Trigonal Nb2Zr2C3N from first principles

This crystal was modelled from Hf2Zr2C3N (R-3m; itself made from Zr4C3N by substitution) by replacing Hf by Nb.

We optimised the atoms and lattice with plane-wave PBEsol in VASP, keeping the symmetry. For comparison we relaxed it with the machine-learned potential PET-MAD-S 1.6.

Computing times, on virtual CPUs of a shared server
Method | k-points | One run
PBEsol (VASP) | 14×14×14 | 3.8 min on 4 CPUs
PET-MAD-S 1.6 | n/a | under 1 s on 1 CPU
One run is the wall time to compute the 8-atom cell from scratch, at fixed geometry with those k-points, plus any analysis of its bands, orbitals and charges, which differs between methods.

The density of states is a broadened average over interpolated bands, and can be 20% or more from the value at the Fermi level itself. The formation energy's elemental references include diamond-cubic C.

data_Nb2Zr2C3N
_symmetry_space_group_name_H-M 'R-3m'
_symmetry_Int_Tables_number 166
_cell_length_a 3.213
_cell_length_b 3.213
_cell_length_c 31.399
_cell_angle_alpha 90
_cell_angle_beta 90
_cell_angle_gamma 120
loop_
_atom_site_label
_atom_site_fract_x
_atom_site_fract_y
_atom_site_fract_z
C1 0 0 0.2546
C2 0 0 0.5
N1 0 0 0
Zr1 0 0 0.1235
Nb1 0 0 0.3731

Formation energy (eV/atom): PBEsol gives −0.935, PET-MAD-S 1.6 gives −1.002
Volume per atom (Å³): PBEsol gives 11.69, PET-MAD-S 1.6 gives 12.02
Bulk modulus (GPa): PET-MAD-S 1.6 gives 236
Density of states at E_F (states/eV per atom): PBEsol gives 0.35

It has no band gap in PBEsol.

At 0 K, PET-MAD-S 1.6 finds no imaginary vibration in a supercell of 32 atoms.